Ta4Nb2C3 (P31m)

The starting structure is that of Ta2C (P-3m1), with 1/3 of the Ta replaced by Nb in one ordered arrangement.

r2SCAN: meta-GGA DFT (our DFT code), gave the structure
HSE06: hybrid DFT (our DFT code), relaxed for itself

Computing times, on virtual CPUs of a shared AMD EPYC server
Method | k-points | One run
r2SCAN (our DFT code) | 7×7×6 | 65 s on 1 CPU
r2SCAN (VASP) | 7×7×6 | not given
r2SCAN+SOC (our DFT code) | 7×7×6 | 1.9 min on 1 CPU
TM (VASP) | 7×7×6 | not given
HSE06 (our DFT code) | 7×7×6 | 71 s on 6 CPUs
PBEsol+DMFT (w2dynamics) | 8×8×8 | not given
One run is the wall time to compute the 9-atom cell from scratch, at fixed geometry with those k-points, plus any analysis of its bands, orbitals and charges, which differs between methods. DMFT's k-points and times are for primitive cells, which can have fewer atoms, and one run covers its bands and all the iterations of its loop.

The formation energy's elemental references include diamond-cubic C. HSE06 tends to make a metal's bands too wide and its moments too large, so a GGA is often nearer to measurement.

The crystal is trigonal (P31m). Its primitive cell in JSON:
{"lattice_angstrom": [[5.4012, 0.0, 0.0], [-2.7006, 4.6776, 0.0], [0.0, 0.0, 4.954]], "species": ["C", "C", "C", "Nb", "Nb", "Ta", "Ta", "Ta", "Ta"], "fractional": [[0.3315, 0.3315, 0.9986], [0.0, 0.6685, 0.9986], [0.6685, 0.0, 0.9986], [0.6667, 0.3333, 0.2532], [0.3333, 0.6667, 0.2532], [0.3336, 0.0, 0.7481], [0.0, 0.3336, 0.7481], [0.6664, 0.6664, 0.7481], [0.0, 0.0, 0.2536]]}

At 0 K, PBEsol in our DFT code finds no imaginary vibration in a supercell of 108 atoms.

Method | Formation energy (eV/atom) | Volume per atom (Å³)
r2SCAN | −0.696 | 13.91
HSE06 | −0.753 | 13.78

It has no band gap in r2SCAN, and the states at the Fermi level are mainly Ta d and Nb d. It has none in HSE06 either. Dynamical mean-field theory (PBEsol+DMFT in w2dynamics; U = 3 eV and J = 0.48 eV on Nb d) describes the paramagnet at 600 K. Such results depend on U and J. The paramagnet is a Fermi liquid. It has a mass enhancement of 1.0 and no large unscreened d moment.